Computed properties of LuAlWO6 (P312)

This crystal was derived from LaAlWO6 (P312) by replacing La by Lu.

Method
We optimised the atoms and lattice with plane-wave r2SCAN in our DFT code, keeping the symmetry. We then ran the hybrid HSE06 (VASP) on the result. For comparison we relaxed it with PBEsol (our DFT code).

Computing times, on virtual CPUs of a shared AMD EPYC server
Method | k-points | One run
r2SCAN (our DFT code) | 6×6×5 | 33 s on 1 CPU
PBEsol (our DFT code) | 6×6×5 | 24 s on 1 CPU
r2SCAN (our DFT code, second run) | 6×6×5 | 22 s on 1 CPU
mBEEF (VASP) | 6×6×5 | not given
Hartree-Fock (VASP) | 3×3×3 | not given
HSE06 (VASP) | 3×3×3 | not given
HSE06+BSE (VASP) | 6×6×5 | not given
One run is the wall time to compute the 9-atom cell from scratch, at fixed geometry with those k-points, plus any analysis of its bands, orbitals and charges, which differs between methods. The time of a method with +BSE in its name includes its semilocal bands and screening, but not the run whose gap it borrows.

Spin-orbit coupling is left out of the properties listed below, though the crystal holds W.

Structure
The crystal is trigonal (P312). Its primitive cell in extended XYZ format, in Å:
9
Lattice="4.99 0 0 -2.495 4.3215 0 0 0 4.7627" pbc="T T T"
O -0.895 1.569 3.427
O 1.584 2.762 3.427
O -0.689 4.312 3.427
O 0.689 4.312 1.335
O 0.895 1.569 1.335
O -1.584 2.762 1.335
Al 0 2.881 2.381
Lu 0 0 0
W 2.495 1.441 2.381

Properties
Property | Method and value
Band gap (eV) | r2SCAN gives 3.40, HSE06 gives 4.48, PBEsol gives 2.98
Formation energy (eV/atom) | r2SCAN gives −3.053, PBEsol gives −2.861
Volume per atom (Å³) | r2SCAN gives 11.41, PBEsol gives 11.37
Mean static permittivity | r2SCAN gives 22.6, PBEsol gives 23.7
Bulk modulus (GPa) | PBEsol gives 172
Harmonic-mean electron mass (m_e) | r2SCAN gives 1.200, PBEsol gives 1.102

In r2SCAN the gap is indirect; the valence edge is mainly O p; the conduction edge is mainly W d. Hartree-Fock typically makes a semiconductor's gap 5.9 eV too wide. Hartree-Fock in the program VASP disagrees on the band gap, giving 12.77 eV.

Stability
At 0 K, r2SCAN finds no imaginary vibration at the zone centre.